Relaxed structures: TiV6Mn2

In TiV6Mn2, every Ti atom was replaced by Zr or Hf. Each began in the structure of TiV6Mn2, and the atoms and the lattice relaxed within its symmetry.

TiV6Mn2 (C2/m), relaxed in PBEsol:
{"group": "C2/m", "cell": {"a": 9.397, "b": 2.895, "c": 8.858, "beta": 110.46}, "sites": [["Mn", "4i", 0.1686, 0.5, 0.2286], ["Ti", "2a", 0, 0, 0], ["V", "4i", 0.005, 0, 0.3299], ["V", "4i", 0.1697, 0.5, 0.5621], ["V", "4i", 0.1765, 0.5, 0.8834]]}

TiV6Mn2 (C2/m), relaxed in r2SCAN+rVV10:
{"group": "C2/m", "cell": {"a": 9.455, "b": 2.907, "c": 8.924, "beta": 110.77}, "sites": [["Mn", "4i", 0.1685, 0.5, 0.229], ["Ti", "2a", 0, 0, 0], ["V", "4i", 0.0059, 0, 0.3291], ["V", "4i", 0.17, 0.5, 0.5636], ["V", "4i", 0.1778, 0.5, 0.8832]]}

TiV6Mn2 (C2/m), relaxed in HSE06:
{"group": "C2/m", "cell": {"a": 9.499, "b": 2.9, "c": 8.937, "beta": 112.02}, "sites": [["Mn", "4i", 0.1685, 0.5, 0.2292], ["Ti", "2a", 0, 0, 0], ["V", "4i", 0.0072, 0, 0.3276], ["V", "4i", 0.1698, 0.5, 0.5655], ["V", "4i", 0.1785, 0.5, 0.8828]]}

TiV6Mn2 (C2/m), relaxed in HISS:
{"group": "C2/m", "cell": {"a": 9.513, "b": 2.912, "c": 8.921, "beta": 113.24}, "sites": [["Mn", "4i", 0.17, 0.5, 0.2296], ["Ti", "2a", 0, 0, 0], ["V", "4i", 0.0083, 0, 0.3265], ["V", "4i", 0.1679, 0.5, 0.5646], ["V", "4i", 0.1767, 0.5, 0.8801]]}

ZrV6Mn2 (C2/m), relaxed in PBEsol:
{"group": "C2/m", "cell": {"a": 9.519, "b": 2.924, "c": 9.04, "beta": 109.77}, "sites": [["Mn", "4i", 0.1762, 0.5, 0.239], ["V", "4i", 0.0072, 0, 0.3358], ["V", "4i", 0.1683, 0.5, 0.56], ["V", "4i", 0.1753, 0.5, 0.8743], ["Zr", "2a", 0, 0, 0]]}

HfV6Mn2 (C2/m), relaxed in PBEsol:
{"group": "C2/m", "cell": {"a": 9.531, "b": 2.93, "c": 9.009, "beta": 110.48}, "sites": [["Hf", "2a", 0, 0, 0], ["Mn", "4i", 0.1744, 0.5, 0.2378], ["V", "4i", 0.0065, 0, 0.3342], ["V", "4i", 0.1682, 0.5, 0.5601], ["V", "4i", 0.1766, 0.5, 0.8762]]}

HfV6Mn2 (C2/m), relaxed in r2SCAN+rVV10:
{"group": "C2/m", "cell": {"a": 9.604, "b": 2.942, "c": 9.063, "beta": 110.94}, "sites": [["Hf", "2a", 0, 0, 0], ["Mn", "4i", 0.1739, 0.5, 0.2377], ["V", "4i", 0.007, 0, 0.3332], ["V", "4i", 0.1687, 0.5, 0.5617], ["V", "4i", 0.1778, 0.5, 0.8766]]}

HfV6Mn2 (C2/m), relaxed in HSE06:
{"group": "C2/m", "cell": {"a": 9.678, "b": 2.953, "c": 9.078, "beta": 112.88}, "sites": [["Hf", "2a", 0, 0, 0], ["Mn", "4i", 0.1755, 0.5, 0.239], ["V", "4i", 0.008, 0, 0.3311], ["V", "4i", 0.1673, 0.5, 0.5622], ["V", "4i", 0.1763, 0.5, 0.8743]]}

HfV6Mn2 (C2/m), relaxed in HISS:
{"group": "C2/m", "cell": {"a": 9.698, "b": 2.954, "c": 9.055, "beta": 113.42}, "sites": [["Hf", "2a", 0, 0, 0], ["Mn", "4i", 0.1762, 0.5, 0.239], ["V", "4i", 0.0085, 0, 0.3308], ["V", "4i", 0.1668, 0.5, 0.5623], ["V", "4i", 0.1762, 0.5, 0.8735]]}
